Relaxed structures: HfZrN2I2

In a sheet of HfZrN2I2, every N atom was replaced by P or As. Each began in the structure of HfZrN2I2, and the atoms and the in-plane lattice relaxed within its symmetry.

A sheet of HfZrN2I2, relaxed in LDA (VASP):
6
Lattice="3.6517 0 0 -1.8259 3.1625 0 0 0 19.934" pbc="T T F"
I 0 2.108 6.543
Hf 1.826 1.054 8.701
N 0 0 9.08
N 1.826 1.054 10.811
Zr 0 0 11.221
I 0 2.108 13.395

A sheet of HfZrP2I2, relaxed in LDA (VASP):
6
Lattice="4.005 0 0 -2.0025 3.4685 0 0 0 20.3911" pbc="T T F"
I 0 2.312 6.404
Hf 2.003 1.156 8.364
P 0 0 9.373
P 2.003 1.156 10.957
Zr 0 0 12.024
I 0 2.312 13.994

A sheet of HfZrAs2I2, unstable to distortion according to a learned potential, relaxed in LDA (VASP):
6
Lattice="4.1509 0 0 -2.0754 3.5948 0 0 0 20.5394" pbc="T T F"
I 0 2.397 6.468
Hf 2.075 1.198 8.378
As 0 0 9.385
As 2.075 1.198 11.092
Zr 0 0 12.162
I 0 2.397 14.075
